Relaxed structures: HfNb2C2

In HfNb2C2, one Hf atom in 7 was replaced by Na, Y or Zr. All runs used one cell of 35 atoms, in which the atoms and the lattice relaxed.

HfNb2C2 (C2/m), relaxed in r2SCAN:
{"group": "C2/m", "cell": {"a": 5.429, "b": 9.86, "c": 3.227, "beta": 126.43}, "sites": [["C", "4h", 0, 0.1655, 0.5], ["Hf", "2a", 0, 0, 0], ["Nb", "4g", 0, 0.3144, 0]]}

HfNb2C2 (C2/m), relaxed in PBEsol:
{"group": "C2/m", "cell": {"a": 5.398, "b": 9.775, "c": 3.203, "beta": 126.36}, "sites": [["C", "4h", 0, 0.1659, 0.5], ["Hf", "2a", 0, 0, 0], ["Nb", "4g", 0, 0.3151, 0]]}

HfNb2C2 (C2/m), relaxed in HSE06:
{"group": "C2/m", "cell": {"a": 5.401, "b": 9.852, "c": 3.218, "beta": 126.52}, "sites": [["C", "4h", 0, 0.166, 0.5], ["Hf", "2a", 0, 0, 0], ["Nb", "4g", 0, 0.3135, 0]]}

Na substituting for Hf in HfNb2C2 (C2/m), 1 in 7, relaxed in r2SCAN:
{"group": "C2/m", "cell": {"a": 13.523, "b": 9.837, "c": 7.819, "beta": 110.13}, "sites": [["C", "4h", 0, 0.3343, 0.5], ["C", "8j", 0.0733, 0.1717, 0.2201], ["C", "8j", 0.1428, 0.3328, 0.9298], ["C", "8j", 0.2142, 0.1667, 0.6427], ["Hf", "4i", 0.0697, 0.5, 0.717], ["Hf", "4i", 0.1397, 0, 0.4264], ["Hf", "4i", 0.2131, 0.5, 0.1439], ["Na", "2a", 0, 0, 0], ["Nb", "4g", 0, 0.3117, 0], ["Nb", "8j", 0.07, 0.1857, 0.7138], ["Nb", "8j", 0.144, 0.3174, 0.4327], ["Nb", "8j", 0.2139, 0.1849, 0.1445]]}

Na substituting for Hf in HfNb2C2 (C2/m), 1 in 7, relaxed in PBEsol:
{"group": "C2/m", "cell": {"a": 13.448, "b": 9.75, "c": 7.766, "beta": 110.21}, "sites": [["C", "4h", 0, 0.3341, 0.5], ["C", "8j", 0.0732, 0.1716, 0.2198], ["C", "8j", 0.1428, 0.3325, 0.9297], ["C", "8j", 0.2142, 0.1668, 0.6429], ["Hf", "4i", 0.0697, 0.5, 0.7169], ["Hf", "4i", 0.1401, 0, 0.4271], ["Hf", "4i", 0.2127, 0.5, 0.1439], ["Na", "2a", 0, 0, 0], ["Nb", "4g", 0, 0.3128, 0], ["Nb", "8j", 0.07, 0.1851, 0.7137], ["Nb", "8j", 0.144, 0.318, 0.4326], ["Nb", "8j", 0.2141, 0.1845, 0.1447]]}

Na substituting for Hf in HfNb2C2 (C2/m), 1 in 7, relaxed in HSE06:
{"group": "C2/m", "cell": {"a": 13.436, "b": 9.843, "c": 7.781, "beta": 110.02}, "sites": [["C", "4h", 0, 0.3338, 0.5], ["C", "8j", 0.0733, 0.1719, 0.22], ["C", "8j", 0.1429, 0.3326, 0.9296], ["C", "8j", 0.2143, 0.1672, 0.6428], ["Hf", "4i", 0.0698, 0.5, 0.7169], ["Hf", "4i", 0.1399, 0, 0.4265], ["Hf", "4i", 0.2127, 0.5, 0.1439], ["Na", "2a", 0, 0, 0], ["Nb", "4g", 0, 0.3107, 0], ["Nb", "8j", 0.0701, 0.1868, 0.7141], ["Nb", "8j", 0.1439, 0.3162, 0.4324], ["Nb", "8j", 0.2137, 0.186, 0.1441]]}

Y substituting for Hf in HfNb2C2 (C2/m), 1 in 7, relaxed in r2SCAN:
{"group": "C2/m", "cell": {"a": 13.506, "b": 9.937, "c": 7.828, "beta": 110.01}, "sites": [["C", "4h", 0, 0.3369, 0.5], ["C", "8j", 0.0736, 0.1724, 0.2208], ["C", "8j", 0.1435, 0.3353, 0.9293], ["C", "8j", 0.2136, 0.1653, 0.6421], ["Hf", "4i", 0.072, 0.5, 0.7155], ["Hf", "4i", 0.1409, 0, 0.431], ["Hf", "4i", 0.217, 0.5, 0.1423], ["Nb", "4g", 0, 0.3174, 0], ["Nb", "8j", 0.0703, 0.1895, 0.713], ["Nb", "8j", 0.1439, 0.3168, 0.4314], ["Nb", "8j", 0.2142, 0.1886, 0.1445], ["Y", "2a", 0, 0, 0]]}

Y substituting for Hf in HfNb2C2 (C2/m), 1 in 7, relaxed in PBEsol:
{"group": "C2/m", "cell": {"a": 13.434, "b": 9.848, "c": 7.776, "beta": 110.12}, "sites": [["C", "4h", 0, 0.3365, 0.5], ["C", "8j", 0.0735, 0.1724, 0.2204], ["C", "8j", 0.1435, 0.3349, 0.9293], ["C", "8j", 0.2135, 0.1657, 0.642], ["Hf", "4i", 0.0719, 0.5, 0.7155], ["Hf", "4i", 0.141, 0, 0.4306], ["Hf", "4i", 0.2169, 0.5, 0.1426], ["Nb", "4g", 0, 0.3179, 0], ["Nb", "8j", 0.0704, 0.1888, 0.7129], ["Nb", "8j", 0.144, 0.3174, 0.4314], ["Nb", "8j", 0.2143, 0.1878, 0.1444], ["Y", "2a", 0, 0, 0]]}

Y substituting for Hf in HfNb2C2 (C2/m), 1 in 7, relaxed in HSE06:
{"group": "C2/m", "cell": {"a": 13.428, "b": 9.926, "c": 7.793, "beta": 109.92}, "sites": [["C", "4h", 0, 0.3362, 0.5], ["C", "8j", 0.0735, 0.1723, 0.2204], ["C", "8j", 0.1435, 0.3348, 0.9292], ["C", "8j", 0.2136, 0.1659, 0.6421], ["Hf", "4i", 0.0718, 0.5, 0.7156], ["Hf", "4i", 0.1409, 0, 0.4307], ["Hf", "4i", 0.2165, 0.5, 0.1425], ["Nb", "4g", 0, 0.316, 0], ["Nb", "8j", 0.0704, 0.1903, 0.7131], ["Nb", "8j", 0.1439, 0.3157, 0.4313], ["Nb", "8j", 0.2142, 0.1894, 0.1443], ["Y", "2a", 0, 0, 0]]}

Zr substituting for Hf in HfNb2C2 (C2/m), 1 in 7, relaxed in r2SCAN:
{"group": "C2/m", "cell": {"a": 13.497, "b": 9.875, "c": 7.803, "beta": 110.25}, "sites": [["C", "4h", 0, 0.3349, 0.5], ["C", "8j", 0.072, 0.1672, 0.2158], ["C", "8j", 0.1429, 0.3346, 0.9287], ["C", "8j", 0.2141, 0.1655, 0.6426], ["Hf", "4i", 0.0716, 0.5, 0.7144], ["Hf", "4i", 0.1425, 0, 0.4288], ["Hf", "4i", 0.215, 0.5, 0.1427], ["Nb", "4g", 0, 0.315, 0], ["Nb", "8j", 0.0713, 0.1863, 0.714], ["Nb", "8j", 0.1431, 0.315, 0.4292], ["Nb", "8j", 0.2143, 0.1861, 0.1431], ["Zr", "2a", 0, 0, 0]]}

Zr substituting for Hf in HfNb2C2 (C2/m), 1 in 7, relaxed in PBEsol:
{"group": "C2/m", "cell": {"a": 13.429, "b": 9.786, "c": 7.75, "beta": 110.35}, "sites": [["C", "4h", 0, 0.3345, 0.5], ["C", "8j", 0.0719, 0.1673, 0.2156], ["C", "8j", 0.1429, 0.3342, 0.9287], ["C", "8j", 0.2141, 0.1658, 0.6426], ["Hf", "4i", 0.0716, 0.5, 0.7144], ["Hf", "4i", 0.1425, 0, 0.4287], ["Hf", "4i", 0.2149, 0.5, 0.1428], ["Nb", "4g", 0, 0.3155, 0], ["Nb", "8j", 0.0713, 0.1856, 0.714], ["Nb", "8j", 0.1431, 0.3156, 0.4291], ["Nb", "8j", 0.2143, 0.1854, 0.143], ["Zr", "2a", 0, 0, 0]]}

Zr substituting for Hf in HfNb2C2 (C2/m), 1 in 7, relaxed in HSE06:
{"group": "C2/m", "cell": {"a": 13.413, "b": 9.864, "c": 7.767, "beta": 110.15}, "sites": [["C", "4h", 0, 0.3343, 0.5], ["C", "8j", 0.0718, 0.1672, 0.2153], ["C", "8j", 0.1429, 0.3341, 0.9287], ["C", "8j", 0.2142, 0.1659, 0.6427], ["Hf", "4i", 0.0716, 0.5, 0.7143], ["Hf", "4i", 0.1426, 0, 0.4286], ["Hf", "4i", 0.2149, 0.5, 0.1428], ["Nb", "4g", 0, 0.3139, 0], ["Nb", "8j", 0.0713, 0.187, 0.7141], ["Nb", "8j", 0.1431, 0.3139, 0.429], ["Nb", "8j", 0.2143, 0.1869, 0.143], ["Zr", "2a", 0, 0, 0]]}
